Relaxed structures: CaMgAu2Al

In CaMgAu2Al, a fraction x of the Al atoms was replaced by Ga. Every composition used one cell of 10 atoms with 2 of these sites, and the atoms and the lattice relaxed.

CaMgAu2Al (F222), relaxed in r2SCAN (our DFT code):
{"group": "F222", "cell": {"a": 5.963, "b": 5.965, "c": 11.898}, "sites": [["Al", "4d", 0.25, 0.25, 0.75], ["Au", "8g", 0, 0, 0.3839], ["Ca", "4a", 0, 0, 0], ["Mg", "4c", 0.25, 0.25, 0.25]]}

CaMgAu2Al (F222), relaxed in PBEsol (our DFT code):
{"group": "F222", "cell": {"a": 5.912, "b": 5.915, "c": 11.912}, "sites": [["Al", "4d", 0.25, 0.25, 0.75], ["Au", "8g", 0, 0, 0.3852], ["Ca", "4a", 0, 0, 0], ["Mg", "4c", 0.25, 0.25, 0.25]]}

CaMgAu2Al (F222), relaxed in AM05 (VASP):
{"group": "F222", "cell": {"a": 5.918, "b": 5.92, "c": 11.912}, "sites": [["Al", "4d", 0.25, 0.25, 0.75], ["Au", "8g", 0, 0, 0.3854], ["Ca", "4a", 0, 0, 0], ["Mg", "4c", 0.25, 0.25, 0.25]]}

CaMgAu2Al (F222), relaxed in MS1 (VASP):
{"group": "F222", "cell": {"a": 5.986, "b": 5.99, "c": 11.813}, "sites": [["Al", "4d", 0.25, 0.25, 0.75], ["Au", "8g", 0, 0, 0.3841], ["Ca", "4a", 0, 0, 0], ["Mg", "4c", 0.25, 0.25, 0.25]]}

CaMgAu2Al (F222), relaxed in r2SCAN+D3(BJ) (our DFT code):
{"group": "F222", "cell": {"a": 5.909, "b": 5.91, "c": 11.869}, "sites": [["Al", "4d", 0.25, 0.25, 0.75], ["Au", "8g", 0, 0, 0.3844], ["Ca", "4a", 0, 0, 0], ["Mg", "4c", 0.25, 0.25, 0.25]]}

CaMgAu2Al (F222), relaxed in HSEsol (our DFT code):
{"group": "F222", "cell": {"a": 5.917, "b": 5.919, "c": 11.928}, "sites": [["Al", "4d", 0.25, 0.25, 0.75], ["Au", "8g", 0, 0, 0.385], ["Ca", "4a", 0, 0, 0], ["Mg", "4c", 0.25, 0.25, 0.25]]}

CaMgAu2Al (F222), relaxed in HSE06 (our DFT code):
{"group": "F222", "cell": {"a": 5.972, "b": 5.974, "c": 12.03}, "sites": [["Al", "4d", 0.25, 0.25, 0.75], ["Au", "8g", 0, 0, 0.3845], ["Ca", "4a", 0, 0, 0], ["Mg", "4c", 0.25, 0.25, 0.25]]}

CaMgAu2Al (F222), relaxed in WC (SIESTA):
{"group": "F222", "cell": {"a": 5.908, "b": 5.909, "c": 12.068}, "sites": [["Al", "4d", 0.25, 0.25, 0.75], ["Au", "8g", 0, 0, 0.3866], ["Ca", "4a", 0, 0, 0], ["Mg", "4c", 0.25, 0.25, 0.25]]}

Ca2Mg2Au4AlGa (C222), relaxed in PBEsol (our DFT code):
{"group": "C222", "cell": {"a": 5.87, "b": 12.074, "c": 5.868}, "sites": [["Al", "2b", 0, 0.5, 0], ["Au", "8l", 0.2435, 0.3629, 0.2442], ["Ca", "4k", 0.25, 0.25, 0.7485], ["Ga", "2d", 0, 0, 0.5], ["Mg", "2a", 0, 0, 0], ["Mg", "2c", 0, 0.5, 0.5]]}

Ca2Mg2Au4AlGa (C222), relaxed in AM05 (VASP):
{"group": "C222", "cell": {"a": 5.877, "b": 12.075, "c": 5.874}, "sites": [["Al", "2b", 0, 0.5, 0], ["Au", "8l", 0.2436, 0.3628, 0.2442], ["Ca", "4k", 0.25, 0.25, 0.7486], ["Ga", "2d", 0, 0, 0.5], ["Mg", "2a", 0, 0, 0], ["Mg", "2c", 0, 0.5, 0.5]]}

Ca2Mg2Au4AlGa (C222), relaxed in MS1 (VASP):
{"group": "C222", "cell": {"a": 5.952, "b": 11.943, "c": 5.937}, "sites": [["Al", "2b", 0, 0.5, 0], ["Au", "8l", 0.2441, 0.3641, 0.2445], ["Ca", "4k", 0.25, 0.25, 0.7489], ["Ga", "2d", 0, 0, 0.5], ["Mg", "2a", 0, 0, 0], ["Mg", "2c", 0, 0.5, 0.5]]}

Ca2Mg2Au4AlGa (C222), relaxed in r2SCAN+D3(BJ) (our DFT code):
{"group": "C222", "cell": {"a": 5.865, "b": 12.034, "c": 5.864}, "sites": [["Al", "2b", 0, 0.5, 0], ["Au", "8l", 0.2437, 0.3636, 0.2444], ["Ca", "4k", 0.25, 0.25, 0.7486], ["Ga", "2d", 0, 0, 0.5], ["Mg", "2a", 0, 0, 0], ["Mg", "2c", 0, 0.5, 0.5]]}

Ca2Mg2Au4AlGa (C222), relaxed in HSEsol (our DFT code):
{"group": "C222", "cell": {"a": 5.88, "b": 12.067, "c": 5.879}, "sites": [["Al", "2b", 0, 0.5, 0], ["Au", "8l", 0.2441, 0.3633, 0.2447], ["Ca", "4k", 0.25, 0.25, 0.7487], ["Ga", "2d", 0, 0, 0.5], ["Mg", "2a", 0, 0, 0], ["Mg", "2c", 0, 0.5, 0.5]]}

Ca2Mg2Au4AlGa (C222), relaxed in HSE06 (our DFT code):
{"group": "C222", "cell": {"a": 5.94, "b": 12.18, "c": 5.939}, "sites": [["Al", "2b", 0, 0.5, 0], ["Au", "8l", 0.2429, 0.3636, 0.2436], ["Ca", "4k", 0.25, 0.25, 0.7482], ["Ga", "2d", 0, 0, 0.5], ["Mg", "2a", 0, 0, 0], ["Mg", "2c", 0, 0.5, 0.5]]}

Ca2Mg2Au4AlGa (C222), relaxed in WC (SIESTA):
{"group": "C222", "cell": {"a": 5.87, "b": 12.229, "c": 5.868}, "sites": [["Al", "2b", 0, 0.5, 0], ["Au", "8l", 0.2429, 0.3615, 0.2434], ["Ca", "4k", 0.25, 0.25, 0.7478], ["Ga", "2d", 0, 0, 0.5], ["Mg", "2a", 0, 0, 0], ["Mg", "2c", 0, 0.5, 0.5]]}

CaMgAu2Ga (F222), relaxed in r2SCAN (our DFT code):
{"group": "F222", "cell": {"a": 5.867, "b": 5.869, "c": 12.243}, "sites": [["Au", "8g", 0, 0, 0.3879], ["Ca", "4a", 0, 0, 0], ["Ga", "4c", 0.25, 0.25, 0.25], ["Mg", "4d", 0.25, 0.25, 0.75]]}

CaMgAu2Ga (F222), relaxed in PBEsol (our DFT code):
{"group": "F222", "cell": {"a": 5.823, "b": 5.825, "c": 12.226}, "sites": [["Au", "8g", 0, 0, 0.3888], ["Ca", "4a", 0, 0, 0], ["Ga", "4c", 0.25, 0.25, 0.25], ["Mg", "4d", 0.25, 0.25, 0.75]]}

CaMgAu2Ga (F222), relaxed in HSEsol (our DFT code):
{"group": "F222", "cell": {"a": 5.84, "b": 5.843, "c": 12.196}, "sites": [["Au", "8g", 0, 0, 0.3883], ["Ca", "4a", 0, 0, 0], ["Ga", "4c", 0.25, 0.25, 0.25], ["Mg", "4d", 0.25, 0.25, 0.75]]}

CaMgAu2Ga (F222), relaxed in HSE06 (our DFT code):
{"group": "F222", "cell": {"a": 5.902, "b": 5.905, "c": 12.324}, "sites": [["Au", "8g", 0, 0, 0.3881], ["Ca", "4a", 0, 0, 0], ["Ga", "4c", 0.25, 0.25, 0.25], ["Mg", "4d", 0.25, 0.25, 0.75]]}
